Computed properties of Cu2HgSnSe2S2 (Fmm2)

This crystal was derived from Cu2HgSnSe4 (I-42m) by replacing 50% of the Se by S in an ordered pattern.

Method
Structure relaxed by r2SCAN in the program VASP. Relaxed separately: the hybrid HSE06 (VASP) and PBEsol (GPAW).

Computing times, on virtual CPUs of a shared AMD EPYC server
Method | k-points | One run
r2SCAN (VASP) | 6×6×6 | not given
r2SCAN (GPAW) | 6×6×6 | 5.6 min on 8 CPUs
PBEsol (GPAW) | 6×6×6 | 4.2 min on 2 CPUs
LAK (VASP) | 6×6×6 | not given
HSE12 (VASP) | 4×4×4 | not given
HSE06 (VASP) | 3×3×3 | not given
One run is the wall time to compute the 8-atom cell from scratch, at fixed geometry with those k-points, plus any analysis of its bands, orbitals and charges, which differs between methods. Semilocal runs correct the energies, forces and stresses of HSE06 (VASP) for a coarse k-mesh, and a single run's time leaves them out.

Spin-orbit coupling is left out of the properties listed below, though the crystal holds Hg. The formation energy's elemental references include the S8 molecule. The HSE06 k-mesh is coarse, which can put its gap about 0.1 eV off.

Properties
Property | r2SCAN | HSE06 | PBEsol
Band gap (eV) | 0.06 | 0.65 | 0.00
Formation energy (eV/atom) | −0.357 | −0.388 | −0.302
Volume per atom (Å³) | 22.98 | 23.20 | 22.56
Harmonic-mean electron mass (m_e) | n/a | 0.091 | n/a
Harmonic-mean hole mass (m_e) | n/a | 0.85 | n/a

The r2SCAN gap is so narrow that the bands may be crossed or inverted.

Stability
At 0 K, the machine-learned potential MACE-MPA-0 finds no imaginary vibration in a supercell of 64 atoms. Its r2SCAN energy of mixing from Cu2HgSnSe4 and Cu2HgSnS4 in the I-42m structure is +6 meV/atom.

Structure
{"space_group": "Fmm2 (No. 42)", "abc_angstrom": [8.089, 8.099, 11.227], "angles": [90, 90, 90], "sites": [["Cu", "8b", 0.25, 0.25, 0.2604], ["S", "8d", 0.2384, 0, 0.3569], ["Se", "8c", 0, 0.2569, 0.1398], ["Sn", "4a", 0, 0, 0.4937], ["Hg", "4a", 0, 0, 0.9921]]}

Cu has 2 S at 2.30 and 2 Se at 2.43 Å; Sn has 2 S at 2.47 and 2 Se at 2.56 Å; Hg has 2 S at 2.60 and 2 Se at 2.66 Å.